Relaxed structures: ScAuIn

Films of ScAuIn with (10-10) faces were cut to different thicknesses. Each has the bulk's composition, and bare surfaces. The in-plane lattice was held at the bulk's, and all atoms relaxed.

The (10-10) surface of ScAuIn (P63/mmc), 4.1 Å film, relaxed in r2SCAN:
6
Lattice="4.8121 0 0 0 6.0354 0 0 0 15.7555" pbc="T T F"
Au 0 4.527 6.48
Sc 0 1.509 6.735
In 2.406 0 7.878
In 2.406 3.018 7.878
Sc 0 4.527 9.02
Au 0 1.509 9.275

The (10-10) surface of ScAuIn (P63/mmc), 4.1 Å film, relaxed in PBEsol:
6
Lattice="4.7727 0 0 0 5.9856 0 0 0 15.7555" pbc="T T F"
Au 0 4.489 6.517
Sc 0 1.496 6.712
In 2.386 0 7.878
In 2.386 2.993 7.878
Sc 0 4.489 9.043
Au 0 1.496 9.239

The (10-10) surface of ScAuIn (P63/mmc), 8.3 Å film, relaxed in r2SCAN:
12
Lattice="4.8121 0 0 0 6.0354 0 0 0 19.8888" pbc="T T F"
Au 0 4.527 6.642
Sc 0 1.509 6.735
In 2.406 3.039 7.637
In 2.406 6.014 7.637
Sc 0 4.527 9.254
Au 0 1.509 9.39
Au 2.406 4.527 10.499
Sc 2.406 1.509 10.634
In 0 0.022 12.251
In 0 2.996 12.251
Au 2.406 1.509 13.247
Sc 2.406 4.527 13.154

The (10-10) surface of ScAuIn (P63/mmc), 8.3 Å film, relaxed in PBEsol:
12
Lattice="4.7727 0 0 0 5.9856 0 0 0 19.8888" pbc="T T F"
Sc 0 1.496 6.731
Au 0 4.489 6.66
In 2.386 3.009 7.676
In 2.386 5.97 7.676
Sc 0 4.489 9.26
Au 0 1.496 9.371
Au 2.386 4.489 10.517
Sc 2.386 1.496 10.628
In 0 0.016 12.213
In 0 2.977 12.213
Au 2.386 1.496 13.228
Sc 2.386 4.489 13.157

The (10-10) surface of ScAuIn (P63/mmc), 16.5 Å film, relaxed in r2SCAN:
24
Lattice="4.8121 0 0 0 6.0354 0 0 0 28.1553" pbc="T T F"
Au 0 4.527 6.618
Sc 0 1.509 6.657
In 2.406 3.026 7.623
In 2.406 6.027 7.623
Sc 0 4.527 9.238
Au 0 1.509 9.303
Sc 2.406 1.509 10.617
Au 2.406 4.527 10.581
In 0 0.003 12.01
In 0 3.015 12.01
Au 2.406 1.509 13.388
Sc 2.406 4.527 13.36
Sc 0 1.509 14.795
Au 0 4.527 14.767
In 2.406 3.021 16.145
In 2.406 6.032 16.145
Sc 0 4.527 17.538
Au 0 1.509 17.574
Sc 2.406 1.509 18.917
Au 2.406 4.527 18.852
In 0 0.009 20.532
In 0 3.009 20.532
Au 2.406 1.509 21.537
Sc 2.406 4.527 21.498

The (10-10) surface of ScAuIn (P63/mmc), 16.5 Å film, relaxed in PBEsol:
24
Lattice="4.7727 0 0 0 5.9856 0 0 0 28.1553" pbc="T T F"
Sc 0 1.496 6.692
Au 0 4.489 6.67
In 2.386 2.998 7.699
In 2.386 5.98 7.699
Au 0 1.496 9.323
Sc 0 4.489 9.279
Sc 2.386 1.496 10.646
Au 2.386 4.489 10.609
In 0 0.003 12.027
In 0 2.989 12.027
Au 2.386 1.496 13.395
Sc 2.386 4.489 13.367
Sc 0 1.496 14.788
Au 0 4.489 14.76
In 2.386 2.996 16.129
In 2.386 5.982 16.129
Au 0 1.496 17.546
Sc 0 4.489 17.51
Au 2.386 4.489 18.832
Sc 2.386 1.496 18.877
In 0 0.006 20.456
In 0 2.987 20.456
Au 2.386 1.496 21.485
Sc 2.386 4.489 21.463
